Relaxed structures: Sc5Si3

In Sc5Si3, one Si atom in 12 was replaced by Fe, Ni or Cu. All runs used one cell of 32 atoms, in which the atoms and the lattice relaxed.

Fe substituting for Si in Sc5Si3 (P63/mcm), 1 in 12, relaxed in r2SCAN:
{"group": "Amm2", "cell": {"a": 11.645, "b": 13.715, "c": 7.834}, "sites": [["Fe", "2b", 0.5, 0, 0.5927], ["Sc", "2a", 0, 0, 0.2423], ["Sc", "2b", 0.5, 0, 0.2546], ["Sc", "4c", 0.2547, 0, 0.7552], ["Sc", "4d", 0, 0.1217, 0.8804], ["Sc", "4e", 0.5, 0.1167, 0.8601], ["Sc", "8f", 0.1248, 0.1652, 0.5012], ["Sc", "8f", 0.2517, 0.1215, 0.1219], ["Sc", "8f", 0.3773, 0.1683, 0.5044], ["Si", "2a", 0, 0, 0.6069], ["Si", "4c", 0.263, 0, 0.4008], ["Si", "4d", 0, 0.1971, 0.1991], ["Si", "4e", 0.5, 0.194, 0.1913], ["Si", "8f", 0.2461, 0.1981, 0.8049]]}

Fe substituting for Si in Sc5Si3 (P63/mcm), 1 in 12, relaxed in PBEsol:
{"group": "Amm2", "cell": {"a": 11.471, "b": 13.597, "c": 7.775}, "sites": [["Fe", "2b", 0.5, 0, 0.5934], ["Sc", "2a", 0, 0, 0.242], ["Sc", "2b", 0.5, 0, 0.2533], ["Sc", "4c", 0.2538, 0, 0.7553], ["Sc", "4d", 0, 0.1215, 0.8802], ["Sc", "4e", 0.5, 0.1169, 0.8616], ["Sc", "8f", 0.125, 0.1655, 0.5011], ["Sc", "8f", 0.2516, 0.1215, 0.1217], ["Sc", "8f", 0.3769, 0.1672, 0.5043], ["Si", "2a", 0, 0, 0.6057], ["Si", "4c", 0.2605, 0, 0.4009], ["Si", "4d", 0, 0.1979, 0.1993], ["Si", "4e", 0.5, 0.195, 0.1925], ["Si", "8f", 0.2468, 0.1988, 0.8043]]}

Ni substituting for Si in Sc5Si3 (P63/mcm), 1 in 12, relaxed in r2SCAN:
{"group": "Amm2", "cell": {"a": 11.645, "b": 13.712, "c": 7.847}, "sites": [["Ni", "2b", 0.5, 0, 0.5949], ["Sc", "2a", 0, 0, 0.2424], ["Sc", "2b", 0.5, 0, 0.2516], ["Sc", "4c", 0.25, 0, 0.7541], ["Sc", "4d", 0, 0.1216, 0.8794], ["Sc", "4e", 0.5, 0.1195, 0.8709], ["Sc", "8f", 0.1249, 0.1657, 0.5002], ["Sc", "8f", 0.2504, 0.1212, 0.1207], ["Sc", "8f", 0.3758, 0.1684, 0.503], ["Si", "2a", 0, 0, 0.6065], ["Si", "4c", 0.2587, 0, 0.398], ["Si", "4d", 0, 0.1969, 0.1981], ["Si", "4e", 0.5, 0.1951, 0.1954], ["Si", "8f", 0.2476, 0.1977, 0.8042]]}

Ni substituting for Si in Sc5Si3 (P63/mcm), 1 in 12, relaxed in PBEsol:
{"group": "Amm2", "cell": {"a": 11.475, "b": 13.6, "c": 7.787}, "sites": [["Ni", "2b", 0.5, 0, 0.5954], ["Sc", "2a", 0, 0, 0.2418], ["Sc", "2b", 0.5, 0, 0.2499], ["Sc", "4c", 0.2499, 0, 0.7545], ["Sc", "4d", 0, 0.1214, 0.8794], ["Sc", "4e", 0.5, 0.1196, 0.8719], ["Sc", "8f", 0.1251, 0.1659, 0.5002], ["Sc", "8f", 0.2506, 0.121, 0.1205], ["Sc", "8f", 0.3755, 0.1679, 0.5032], ["Si", "2a", 0, 0, 0.6052], ["Si", "4c", 0.257, 0, 0.3983], ["Si", "4d", 0, 0.1976, 0.1985], ["Si", "4e", 0.5, 0.196, 0.1964], ["Si", "8f", 0.2479, 0.1984, 0.8036]]}

Cu substituting for Si in Sc5Si3 (P63/mcm), 1 in 12, relaxed in r2SCAN:
{"group": "Amm2", "cell": {"a": 11.664, "b": 13.709, "c": 7.872}, "sites": [["Cu", "2b", 0.5, 0, 0.597], ["Sc", "2a", 0, 0, 0.2428], ["Sc", "2b", 0.5, 0, 0.2439], ["Sc", "4c", 0.2469, 0, 0.7555], ["Sc", "4d", 0, 0.1215, 0.8793], ["Sc", "4e", 0.5, 0.1212, 0.8769], ["Sc", "8f", 0.1249, 0.166, 0.5], ["Sc", "8f", 0.2495, 0.1213, 0.1207], ["Sc", "8f", 0.3751, 0.1686, 0.5016], ["Si", "2a", 0, 0, 0.6067], ["Si", "4c", 0.2566, 0, 0.3966], ["Si", "4d", 0, 0.1969, 0.1979], ["Si", "4e", 0.5, 0.1961, 0.1969], ["Si", "8f", 0.2483, 0.1973, 0.8037]]}

Cu substituting for Si in Sc5Si3 (P63/mcm), 1 in 12, relaxed in PBEsol:
{"group": "Amm2", "cell": {"a": 11.492, "b": 13.602, "c": 7.81}, "sites": [["Cu", "2b", 0.5, 0, 0.5974], ["Sc", "2a", 0, 0, 0.2421], ["Sc", "2b", 0.5, 0, 0.2424], ["Sc", "4c", 0.2471, 0, 0.7556], ["Sc", "4d", 0, 0.1213, 0.8793], ["Sc", "4e", 0.5, 0.1214, 0.8777], ["Sc", "8f", 0.125, 0.166, 0.5], ["Sc", "8f", 0.2498, 0.1211, 0.1204], ["Sc", "8f", 0.3748, 0.1687, 0.5018], ["Si", "2a", 0, 0, 0.6054], ["Si", "4c", 0.2558, 0, 0.3972], ["Si", "4d", 0, 0.1975, 0.1982], ["Si", "4e", 0.5, 0.1968, 0.1981], ["Si", "8f", 0.2483, 0.1979, 0.803]]}
